Relaxed structures: InGa3AsSb3

In InGa3AsSb3, a fraction x of the In atoms was replaced by Al. Every composition used one cell of 16 atoms with 2 of these sites, and the atoms and the lattice relaxed.

InGa3AsSb3 (Cm), relaxed in r2SCAN (VASP):
{"group": "Cm", "cell": {"a": 7.479, "b": 4.318, "c": 14.302, "beta": 90.0}, "sites": [["As", "2a", 0.1665, 0.5, 0.8099], ["Ga", "2a", 0.1659, 0.5, 0.9832], ["Ga", "2a", 0.1675, 0.5, 0.5099], ["Ga", "2a", 0.3333, 0, 0.7598], ["In", "2a", 0.3334, 0, 0.2436], ["Sb", "2a", 0.1666, 0.5, 0.3245], ["Sb", "2a", 0.3326, 0, 0.0467], ["Sb", "2a", 0.3341, 0, 0.5725]]}

InGa3AsSb3 (Cm), relaxed in PBEsol (VASP):
{"group": "Cm", "cell": {"a": 7.455, "b": 4.3, "c": 14.236, "beta": 90.02}, "sites": [["As", "2a", 0.3335, 0, 0.1908], ["Ga", "2a", 0.1667, 0.5, 0.2394], ["Ga", "2a", 0.3334, 0, 0.017], ["Ga", "2a", 0.3337, 0, 0.4897], ["In", "2a", 0.1661, 0.5, 0.7569], ["Sb", "2a", 0.1666, 0.5, 0.9535], ["Sb", "2a", 0.1668, 0.5, 0.4271], ["Sb", "2a", 0.3333, 0, 0.6754]]}

AlInGa6As2Sb6 (Cm), relaxed in PBEsol (VASP):
{"group": "Cm", "cell": {"a": 29.177, "b": 4.271, "c": 7.402, "beta": 104.69}, "sites": [["Al", "2a", 0.377, 0.5, 0.2104], ["As", "2a", 0.0946, 0.5, 0.2628], ["As", "2a", 0.0947, 0, 0.7598], ["Ga", "2a", 0.0069, 0.5, 0.1764], ["Ga", "2a", 0.0073, 0, 0.6705], ["Ga", "2a", 0.1193, 0.5, 0.9522], ["Ga", "2a", 0.1205, 0, 0.4542], ["Ga", "2a", 0.2461, 0.5, 0.4104], ["Ga", "2a", 0.247, 0, 0.9151], ["In", "2a", 0.378, 0, 0.7133], ["Sb", "2a", 0.2137, 0.5, 0.0458], ["Sb", "2a", 0.2151, 0, 0.549], ["Sb", "2a", 0.3395, 0.5, 0.495], ["Sb", "2a", 0.341, 0, 0.0196], ["Sb", "2a", 0.4722, 0.5, 0.305], ["Sb", "2a", 0.4767, 0, 0.8103]]}

AlGa3AsSb3 (Cm), relaxed in r2SCAN (VASP):
{"group": "Cm", "cell": {"a": 7.369, "b": 4.256, "c": 14.044, "beta": 90.0}, "sites": [["Al", "2a", 0.3332, 0, 0.2466], ["As", "2a", 0.167, 0.5, 0.8125], ["Ga", "2a", 0.166, 0.5, 0.9886], ["Ga", "2a", 0.1672, 0.5, 0.5034], ["Ga", "2a", 0.3337, 0, 0.7596], ["Sb", "2a", 0.1666, 0.5, 0.3142], ["Sb", "2a", 0.3326, 0, 0.0559], ["Sb", "2a", 0.3337, 0, 0.5694]]}

AlGa3AsSb3 (Cm), relaxed in PBEsol (VASP):
{"group": "Cm", "cell": {"a": 7.346, "b": 4.245, "c": 13.995, "beta": 90.0}, "sites": [["Al", "2a", 0.3334, 0, 0.7536], ["As", "2a", 0.1669, 0.5, 0.188], ["Ga", "2a", 0.1665, 0.5, 0.0116], ["Ga", "2a", 0.1666, 0.5, 0.4963], ["Ga", "2a", 0.3335, 0, 0.24], ["Sb", "2a", 0.1668, 0.5, 0.6854], ["Sb", "2a", 0.3331, 0, 0.9445], ["Sb", "2a", 0.3332, 0, 0.4303]]}
